Monoclinic ZnCo2Cr2O8 from first principles

The starting structure is that of Zn3V2O8 (Cmce), with V replaced by Cr, and the Zn on one of its sites replaced by Co.

Method
VASP relaxed the atoms and the lattice in PBE+U, with PBE PAW potentials (O, Cr_pv, Co, Zn), a 520 eV cutoff, Gaussian smearing of 0.05 eV, U = 3.7 eV on Cr d, U = 3.32 eV on Co d and 4×4×3 k-points along the computed cell's own vectors. The spins are collinear and spin–orbit coupling is left out, so no moment has an orbital part. An atom's moment is the part within a sphere round it, so the atoms' moments needn't add up to the cell's. In a test, such moments on V to Ni lay typically 0.2 to 0.4 μB from measured ordered moments. In a test, a search of spin orders like the one below ended with antiparallel spins for three in four known antiferromagnets, and with parallel ones for seven in eight ferromagnets.

Computing times, on virtual CPUs of a shared Intel Xeon server
Method | k-points | Work | Runs | Total CPU time
PBE+U (VASP) | 4×4×3 | 1 cell of 26 atoms, relaxed | 29 | 78 h
A total includes any relaxation, mostly from another method's geometry, and further runs for band edges, spin states, other properties or references, whose cells and meshes can differ.

The PBE+U formation energy is against the pure elements, each relaxed by the same method but with no U on Cr or Co. It includes the fitted corrections of Wang et al. (2021) that the Materials Project uses: −0.687 eV for each O, −1.999 eV for each Cr and −1.638 eV for each Co. In a test on known compounds, such values lay typically 0.05 eV per atom from measured enthalpies, and over 0.18 in one case of ten. It doesn't show whether the crystal is stable against other compounds.

Structure
The crystal is monoclinic (P21). Its 26-atom cell in JSON:
{"lattice_angstrom": [[3.0732, -5.7978, 0.0], [3.0324, 5.7763, 0.0], [0.0, 0.0, 8.2874]], "species": ["O", "O", "O", "O", "O", "O", "O", "O", "O", "O", "O", "O", "O", "O", "O", "O", "Cr", "Cr", "Cr", "Cr", "Co", "Co", "Co", "Co", "Zn", "Zn"], "fractional": [[0.1488, 0.386, 0.9999], [0.388, 0.155, 0.9972], [0.3514, 0.1135, 0.4999], [0.1121, 0.3445, 0.4972], [0.8478, 0.6106, 0.9969], [0.6083, 0.852, 0.0009], [0.6524, 0.8889, 0.4969], [0.8918, 0.6475, 0.5009], [0.9987, 0.0037, 0.2476], [0.9988, 0.9979, 0.7512], [0.2497, 0.7455, 0.2692], [0.7422, 0.2459, 0.7278], [0.2505, 0.754, 0.7692], [0.758, 0.2536, 0.2278], [0.5014, 0.5016, 0.2512], [0.5014, 0.4958, 0.7476], [0.6228, 0.3723, 0.1184], [0.3742, 0.6222, 0.8803], [0.8774, 0.1272, 0.6184], [0.1259, 0.8772, 0.3803], [0.6166, 0.8834, 0.2511], [0.8835, 0.6161, 0.7511], [0.3794, 0.117, 0.75], [0.1207, 0.3824, 0.25], [0.9896, 0.9951, 0.9992], [0.5106, 0.5044, 0.4992]]}

Spin moments in μB, in the same order of atoms:
PBE+U: −0.08 −0.07 −0.08 −0.07 −0.05 −0.07 −0.05 −0.07 −0.03 −0.02 −0.03 −0.05 −0.03 −0.05 −0.02 −0.03 1.45 1.56 1.46 1.55 2.66 2.66 2.64 2.64 0.00 0.00

Results
Property | Method and value
Net spin moment of the 26-atom cell | PBE+U gives 16.00 μB
Formation energy | PBE+U gives −1.582 eV/atom
Volume | PBE+U gives 11.26 Å³ per atom

In PBE+U the state given has parallel spins, and a gap at the computed k-points. Its spins started with sizes of 4 μB on Cr and 0.6 μB on Co. The crystal was first relaxed from a start with parallel spins, and two other patterns of signs were then tried at that geometry. The first state was taken further. The nearest other had antiparallel spins that cancel, and lay 177 meV per atom of Co or Cr above it. An order that wasn't tried may lie lower. While the symmetry was kept, the lowest of these states had partly filled d levels and no gap. So it was relaxed again with no symmetry, which lets the d orbitals fill otherwise. That lowered it by 27 meV per atom, and gave the structure and values here. The orders weren't compared again. Any distortions of under 0.02 Å were then averaged out. The crystal started in the space group Cmce and ended in P21. That change may belong to this one state at 0 K, and need not be seen in a sample.